Crystal record: Hg5S2SeTe2 (I4mm)

Hg5S2SeTe2 was derived from Pb5S2SeTe2 (I4mm; itself made from PbS by substitution) by replacing Pb by Hg.

We optimised the atoms and lattice with plane-wave PBE in VASP, keeping the symmetry. For comparison we relaxed it with the machine-learned potential MACE-MPA-0.

Computing times, on virtual CPUs of a shared server
Method | k-points | One run
PBE (VASP) | 7×7×7 | 6 min on 1 CPU
MS2 (VASP) | 7×7×7 | 7.5 min on 4 CPUs
MACE-MPA-0 | n/a | under 1 s on 1 CPU
One run is the wall time to compute the 10-atom cell from scratch, at fixed geometry with those k-points, plus any analysis of its bands, orbitals and charges, which differs between methods.

A machine-learned potential finds that this structure, once disturbed, distorts and gains at least 109 meV per atom. The density of states is a broadened average over interpolated bands, and can be 20% or more from the value at the Fermi level itself. The formation energy's elemental references include the S8 molecule.

The crystal is tetragonal (I4mm). Its primitive cell in extended XYZ format, in Å:
10
Lattice="0 -4.1719 0 -4.1719 0 0 2.0859 -2.0859 -14.623" pbc="T T T"
S 0 -4.172 -2.971
S -2.086 -2.086 -11.736
Se -2.086 -2.086 -5.733
Te 0 -4.172 -8.689
Te -2.086 -2.086 -0.089
Hg -2.086 -2.086 -14.607
Hg -2.086 -2.086 -3.024
Hg 0 -4.172 -5.618
Hg -2.086 -2.086 -8.956
Hg 0 -4.172 -11.693

Property | Method and value
Formation energy (eV/atom) | PBE gives 0.036, MACE-MPA-0 gives 0.007
Volume per atom (Å³) | PBE gives 25.45, MACE-MPA-0 gives 25.68
Density of states at E_F (states/eV per atom) | PBE gives 0.49

It has no band gap in PBE.

At 0 K, MACE-MPA-0 finds it unstable, with imaginary vibration at the zone centre (down to 37i cm⁻¹). In PBE it is unstable against its elements.